Relaxed structures: TiSiO4

Films of TiSiO4 with (010) faces were cut to different thicknesses. Each has the bulk's composition, and bare surfaces. Indices refer to the conventional cell of the ordered crystal (Cmmm). The in-plane lattice was held at the bulk's, and all atoms relaxed.

The (010) surface of TiSiO4 (Cmmm), 6.3 Å film, relaxed in PBEsol (VASP):
12
Lattice="6.2386 0 0 0 2.7855 0 0 0 18.4554" pbc="T T F"
O 1.56 0 6.374
Si 1.56 1.393 7.327
O 3.41 1.393 7.539
O 5.948 1.393 7.539
Ti 4.679 0 7.923
O 1.56 0 8.727
O 4.679 0 9.729
Ti 1.56 0 10.532
O 0.291 1.393 10.916
O 2.829 1.393 10.916
Si 4.679 1.393 11.128
O 4.679 0 12.082

The (010) surface of TiSiO4 (Cmmm), 9.4 Å film, relaxed in PBEsol (VASP):
18
Lattice="6.2386 0 0 0 2.7855 0 0 0 21.6025" pbc="T T F"
O 1.56 0 6.482
Si 1.56 1.393 7.48
O 3.429 1.393 7.519
O 5.929 1.393 7.519
Ti 4.679 0 7.792
O 1.56 0 8.815
O 4.679 0 9.653
Ti 1.56 0 10.801
O 0.21 1.393 10.801
O 2.909 1.393 10.801
Si 4.679 1.393 10.801
O 4.679 0 11.949
O 1.56 0 12.787
Ti 4.679 0 13.81
Si 1.56 1.393 14.123
O 3.429 1.393 14.084
O 5.929 1.393 14.084
O 1.56 0 15.121

The (010) surface of TiSiO4 (Cmmm), 12.6 Å film, relaxed in PBEsol (VASP):
24
Lattice="6.2386 0 0 0 2.7855 0 0 0 24.7497" pbc="T T F"
O 1.56 0 6.39
Si 1.56 1.393 7.366
O 3.422 1.393 7.503
O 5.936 1.393 7.503
Ti 4.679 0 7.843
O 1.56 0 8.731
O 4.679 0 9.677
Ti 1.56 0 10.61
O 0.24 1.393 10.774
O 2.879 1.393 10.774
Si 4.679 1.393 10.929
O 4.679 0 11.996
O 1.56 0 12.753
Si 1.56 1.393 13.821
O 3.359 1.393 13.976
O 5.999 1.393 13.976
Ti 4.679 0 14.139
O 1.56 0 15.072
O 4.679 0 16.019
Ti 1.56 0 16.907
O 0.303 1.393 17.247
O 2.816 1.393 17.247
Si 4.679 1.393 17.384
O 4.679 0 18.359
